Relaxed structures: CoNi3Si8

The amount of As in CoNi3Si8 was varied, by putting it in place of one Si atom (next to 2 Co, 2 Ni and 6 Si) in cells of 24 and 12 atoms. In each cell the atoms and the lattice relaxed.

As substituting for Si (next to 2 Co, 2 Ni and 6 Si) in CoNi3Si8 (Cmmm), 6.25% As, relaxed in PBEsol:
24
Lattice="-3.8088 -3.8112 -5.3842 3.8088 -3.8112 -5.3842 3.8088 -3.8112 5.3842" pbc="T T T"
Ni 1.899 -7.622 -8.072
Si 1.934 -9.529 -6.723
Si 1.934 -5.716 -6.723
Ni 0 -5.725 -5.388
As 3.809 -7.622 -4.06
Si -1.904 -5.684 -4.051
Si 1.904 -5.684 -4.051
Si 3.809 -3.811 -4.072
Si 0 -3.811 -4.028
Ni 1.869 -7.622 -2.667
Ni 1.91 -3.811 -2.688
Si 0 -3.811 -1.359
Si 3.809 -3.811 -1.358
Si 3.809 -7.622 -1.311
Si 1.875 -5.717 -1.339
Si 1.875 -1.905 -1.339
Co 0 -5.743 -0.02
Ni 3.809 -5.708 -0.004
Co 0 -1.879 -0.02
Si 1.905 -5.75 1.333
Si 5.713 -5.75 1.333
Si 3.809 -3.811 1.358
Ni 1.94 -3.811 2.718
Si 3.809 -3.811 4.076

As substituting for Si (next to 2 Co, 2 Ni and 6 Si) in CoNi3Si8 (Cmmm), 12.5% As, relaxed in PBEsol:
12
Lattice="0 3.8239 0 3.8246 0 5.4391 3.8246 0 -5.4391" pbc="T T T"
As 3.825 0 -4.105
Si 1.885 1.912 -1.353
Si 5.765 1.912 -1.353
Si 3.825 0 -1.326
Ni 3.825 1.912 -0.007
Si 1.951 1.912 1.347
Si 5.698 1.912 1.347
Si 3.825 0 1.369
Ni 1.944 0 2.746
Ni 5.706 0 2.746
Si 3.825 0 4.075
Co 3.825 1.912 5.393
